Relaxed structures: Mg14SnSb

Biaxial strain was applied to Mg14SnSb in the (001) plane. Positive strain is tensile. Indices refer to the conventional cell of the ordered crystal (Amm2). The atoms and the rest of the lattice relaxed, so that the only stress is the imposed one.

Mg14SnSb (Amm2), relaxed in PBEsol (VASP):
{"group": "Amm2", "cell": {"a": 10.081, "b": 6.797, "c": 10.626}, "sites": [["Mg", "2a", 0, 0, 0.1553], ["Mg", "2a", 0, 0, 0.6563], ["Mg", "4c", 0.2482, 0, 0.841], ["Mg", "4c", 0.2491, 0, 0.3384], ["Mg", "4d", 0, 0.2496, 0.407], ["Mg", "4e", 0.5, 0.2465, 0.413], ["Mg", "8f", 0.2524, 0.2493, 0.5886], ["Sb", "2b", 0.5, 0, 0.6714], ["Sn", "2b", 0.5, 0, 0.1639]]}

Mg14SnSb (Amm2), -0.8% biaxial strain in the (001) plane, relaxed in PBEsol (VASP):
{"group": "Amm2", "cell": {"a": 10.0, "b": 6.743, "c": 10.679}, "sites": [["Mg", "2a", 0, 0, 0.1566], ["Mg", "2a", 0, 0, 0.6577], ["Mg", "4c", 0.2483, 0, 0.8401], ["Mg", "4c", 0.2493, 0, 0.3374], ["Mg", "4d", 0, 0.2495, 0.4085], ["Mg", "4e", 0.5, 0.2466, 0.4133], ["Mg", "8f", 0.2524, 0.2492, 0.5878], ["Sb", "2b", 0.5, 0, 0.6718], ["Sn", "2b", 0.5, 0, 0.1642]]}

Mg14SnSb (Amm2), -1.6% biaxial strain in the (001) plane, relaxed in PBEsol (VASP):
{"group": "Amm2", "cell": {"a": 9.92, "b": 6.689, "c": 10.734}, "sites": [["Mg", "2a", 0, 0, 0.1579], ["Mg", "2a", 0, 0, 0.6591], ["Mg", "4c", 0.2483, 0, 0.8391], ["Mg", "4c", 0.2495, 0, 0.3364], ["Mg", "4d", 0, 0.2495, 0.4099], ["Mg", "4e", 0.5, 0.2468, 0.4136], ["Mg", "8f", 0.2525, 0.2491, 0.587], ["Sb", "2b", 0.5, 0, 0.6723], ["Sn", "2b", 0.5, 0, 0.1646]]}

Mg14SnSb (Amm2), -2.4% biaxial strain in the (001) plane, relaxed in PBEsol (VASP):
{"group": "Amm2", "cell": {"a": 9.839, "b": 6.634, "c": 10.805}, "sites": [["Mg", "2a", 0, 0, 0.1594], ["Mg", "2a", 0, 0, 0.6606], ["Mg", "4c", 0.2482, 0, 0.8381], ["Mg", "4c", 0.2495, 0, 0.3353], ["Mg", "4d", 0, 0.2496, 0.4115], ["Mg", "4e", 0.5, 0.2467, 0.414], ["Mg", "8f", 0.2524, 0.2491, 0.586], ["Sb", "2b", 0.5, 0, 0.6733], ["Sn", "2b", 0.5, 0, 0.1648]]}

Mg14SnSb (Amm2), -2.4% biaxial strain in the (001) plane, other dimensions held, relaxed in PBEsol (VASP):
{"group": "Amm2", "cell": {"a": 9.839, "b": 6.634, "c": 10.626}, "sites": [["Mg", "2a", 0, 0, 0.1575], ["Mg", "2a", 0, 0, 0.6586], ["Mg", "4c", 0.2482, 0, 0.8394], ["Mg", "4c", 0.2493, 0, 0.3368], ["Mg", "4d", 0, 0.2495, 0.4093], ["Mg", "4e", 0.5, 0.2469, 0.4138], ["Mg", "8f", 0.2519, 0.2493, 0.5872], ["Sb", "2b", 0.5, 0, 0.6717], ["Sn", "2b", 0.5, 0, 0.1647]]}
